Tetragonal Zn5S4Se from first principles

The starting structure is that of ZnS (F-43m), with 1/5 of the S replaced by Se in one ordered arrangement.

Our DFT code relaxed the cell in r2SCAN, with our DFT code's soft PAW datasets, plane waves to 500 eV, Gaussian smearing of 0.02 eV. That geometry also served for the hybrid HSE06 (VASP).

Computing times, on virtual CPUs of a shared AMD EPYC server
Method | k-points | One run
r2SCAN (our DFT code) | 5×5×5 | 68 s on 1 CPU
mBJ (VASP) | 5×5×5 | not given
HLE17 (VASP) | 5×5×5 | not given
HSE06 (VASP) | 3×3×3 | not given
DSH (VASP) | 3×3×3 | not given
One run is the wall time to compute the 10-atom cell from scratch, at fixed geometry with those k-points, plus any analysis of its bands, orbitals and charges, which differs between methods. One run of DSH (VASP) leaves out the run for its permittivity.

The formation energy's elemental references include the S8 molecule. For the thermal conductivity, force constants were fitted to randomly displaced supercells, with k-meshes of their own, for the phonons' Boltzmann equation with three-phonon, four-phonon and isotope scattering. The crystal is perfect, ordered and at its 0 K volume, and conduction and scattering by electrons are left out. With r2SCAN or PBEsol, half of about 90 measured crystals came within a fifth and nine in ten within a factor of 2, not counting the softest and most anharmonic, for which no value is given. A random alloy can conduct several times less than an ordered one, and tens of times less if its masses differ widely. A learned potential lacks long-range dipole forces, and is typically 10 to 25% from DFT.

data_Zn5S4Se
_symmetry_space_group_name_H-M 'I-4'
_symmetry_Int_Tables_number 82
_cell_length_a 8.606
_cell_length_b 8.606
_cell_length_c 5.444
_cell_angle_alpha 90
_cell_angle_beta 90
_cell_angle_gamma 90
loop_
_atom_site_label
_atom_site_fract_x
_atom_site_fract_y
_atom_site_fract_z
S1 0.1977 0.5995 0.0002
Zn1 0.2942 0.3964 0.2397
Zn2 0.5 0 0.25
Se1 0 0 0

Band gap (eV): r2SCAN gives 2.51, HSE06 gives 3.16
Formation energy (eV/atom): r2SCAN gives −0.964
Volume per atom (Å³): r2SCAN gives 20.16
Mean lattice thermal conductivity at 300 K (W/(m K)): r2SCAN gives 23.5

In r2SCAN the gap is direct; the conduction edge is mainly Zn s and S s.

A sample of this composition has been made, with a cell that fits F-43m (Popa, 2018).

At 0 K, r2SCAN finds no imaginary vibration at the zone centre.